Relaxed structures: Be5Zr

One point defect at a time was put into Be5Zr: Be vacancy (8-fold site); Zr vacancy; B interstitial. The perfect cell has 54 atoms. Its lattice was held, and the atoms relaxed.

A neutral Be vacancy (8-fold site) in Be5Zr (P6/mmm), 54-atom cell, relaxed in r2SCAN:
{"group": "Cmmm", "cell": {"a": 7.903, "b": 13.688, "c": 10.382}, "sites": [["Be", "4f", 0.25, 0.25, 0.5], ["Be", "4g", 0.166, 0.5, 0], ["Be", "4j", 0, 0.1665, 0.5], ["Be", "4l", 0, 0.5, 0.1696], ["Be", "8m", 0.25, 0.25, 0.1666], ["Be", "8n", 0, 0.1667, 0.167], ["Be", "8o", 0.1672, 0.5, 0.3343], ["Be", "8p", 0.1652, 0.1666, 0], ["Be", "8q", 0.2402, 0.083, 0.5], ["Be", "16r", 0.1673, 0.166, 0.3337], ["Be", "16r", 0.2484, 0.0833, 0.1661], ["Zr", "2a", 0, 0, 0], ["Zr", "4i", 0, 0.3335, 0], ["Zr", "4k", 0, 0, 0.3348], ["Zr", "8n", 0, 0.333, 0.3314]]}

A neutral Be vacancy (8-fold site) in Be5Zr (P6/mmm), 54-atom cell, relaxed in PBE:
{"group": "Cmmm", "cell": {"a": 7.903, "b": 13.688, "c": 10.368}, "sites": [["Be", "4e", 0.25, 0.25, 0], ["Be", "4h", 0.166, 0.5, 0.5], ["Be", "4i", 0, 0.1665, 0], ["Be", "4l", 0, 0.5, 0.3304], ["Be", "8m", 0.25, 0.25, 0.3334], ["Be", "8n", 0, 0.1667, 0.3329], ["Be", "8o", 0.1671, 0.5, 0.1658], ["Be", "8p", 0.2401, 0.0831, 0], ["Be", "8q", 0.1652, 0.1666, 0.5], ["Be", "16r", 0.1676, 0.1661, 0.1664], ["Be", "16r", 0.2485, 0.0833, 0.334], ["Zr", "2d", 0, 0, 0.5], ["Zr", "4j", 0, 0.3335, 0.5], ["Zr", "4k", 0, 0, 0.1652], ["Zr", "8n", 0, 0.333, 0.1685]]}

A neutral Zr vacancy in Be5Zr (P6/mmm), 54-atom cell, relaxed in r2SCAN:
{"group": "P6/mmm", "cell": {"a": 7.903, "c": 10.382}, "sites": [["Be", "3g", 0, 0.5, 0.5], ["Be", "6i", 0, 0.5, 0.162], ["Be", "6j", 0, 0.3035, 0], ["Be", "6m", 0.166, 0.332, 0.5], ["Be", "12n", 0, 0.3361, 0.3325], ["Be", "12o", 0.1716, 0.3432, 0.1696], ["Zr", "2c", "1/3", "2/3", 0], ["Zr", "2e", 0, 0, 0.3278], ["Zr", "4h", "1/3", "2/3", 0.3362]]}

A neutral Zr vacancy in Be5Zr (P6/mmm), 54-atom cell, relaxed in PBE:
{"group": "P6/mmm", "cell": {"a": 7.903, "c": 10.368}, "sites": [["Be", "3g", 0, 0.5, 0.5], ["Be", "6i", 0, 0.5, 0.1618], ["Be", "6j", 0, 0.3031, 0], ["Be", "6m", 0.1659, 0.3319, 0.5], ["Be", "12n", 0, 0.3365, 0.3325], ["Be", "12o", 0.1717, 0.3433, 0.1696], ["Zr", "2c", "1/3", "2/3", 0], ["Zr", "2e", 0, 0, 0.3281], ["Zr", "4h", "1/3", "2/3", 0.3364]]}

A neutral B interstitial in Be5Zr (P6/mmm), 54-atom cell, relaxed in r2SCAN:
{"group": "Amm2", "cell": {"a": 10.382, "b": 7.903, "c": 13.688}, "sites": [["B", "2a", 0, 0, 0.7573], ["Be", "2a", 0, 0, 0.167], ["Be", "2a", 0, 0, 0.4996], ["Be", "2a", 0, 0, 0.8873], ["Be", "4c", 0.3336, 0, 0.4981], ["Be", "4c", 0.3339, 0, 0.1686], ["Be", "4c", 0.3341, 0, 0.8342], ["Be", "4d", 0, 0.2425, 0.42], ["Be", "4d", 0, 0.2471, 0.082], ["Be", "4d", 0, 0.2484, 0.7487], ["Be", "4e", 0.5, 0.1674, 0.4997], ["Be", "4e", 0.5, 0.168, 0.1676], ["Be", "4e", 0.5, 0.1683, 0.8344], ["Be", "8f", 0.1583, 0.1502, 0.8334], ["Be", "8f", 0.1677, 0.1678, 0.4998], ["Be", "8f", 0.1681, 0.167, 0.168], ["Be", "8f", 0.3322, 0.2473, 0.7514], ["Be", "8f", 0.3326, 0.2478, 0.9164], ["Be", "8f", 0.3352, 0.2493, 0.0835], ["Zr", "2b", 0.5, 0, 0.0014], ["Zr", "2b", 0.5, 0, 0.3336], ["Zr", "2b", 0.5, 0, 0.6661], ["Zr", "4c", 0.1666, 0, 0.3339], ["Zr", "4c", 0.1737, 0, 0.6607], ["Zr", "4c", 0.1753, 0, 0.0071]]}

A neutral B interstitial in Be5Zr (P6/mmm), 54-atom cell, relaxed in PBE:
{"group": "Amm2", "cell": {"a": 10.368, "b": 7.903, "c": 13.688}, "sites": [["B", "2b", 0.5, 0, 0.2408], ["Be", "2b", 0.5, 0, 0.1107], ["Be", "2b", 0.5, 0, 0.5004], ["Be", "2b", 0.5, 0, 0.8333], ["Be", "4c", 0.166, 0, 0.1658], ["Be", "4c", 0.1661, 0, 0.8312], ["Be", "4c", 0.1664, 0, 0.502], ["Be", "4d", 0, 0.1675, 0.5004], ["Be", "4d", 0, 0.168, 0.8324], ["Be", "4d", 0, 0.1681, 0.1657], ["Be", "4e", 0.5, 0.242, 0.5801], ["Be", "4e", 0.5, 0.2471, 0.9181], ["Be", "4e", 0.5, 0.2484, 0.2518], ["Be", "8f", 0.1648, 0.2495, 0.9164], ["Be", "8f", 0.1674, 0.2477, 0.0837], ["Be", "8f", 0.1679, 0.2471, 0.2486], ["Be", "8f", 0.3319, 0.167, 0.8321], ["Be", "8f", 0.3321, 0.1674, 0.5002], ["Be", "8f", 0.342, 0.1499, 0.1667], ["Zr", "2a", 0, 0, 0.334], ["Zr", "2a", 0, 0, 0.6665], ["Zr", "2a", 0, 0, 0.9986], ["Zr", "4c", 0.3239, 0, 0.9928], ["Zr", "4c", 0.3264, 0, 0.3392], ["Zr", "4c", 0.3334, 0, 0.6663]]}
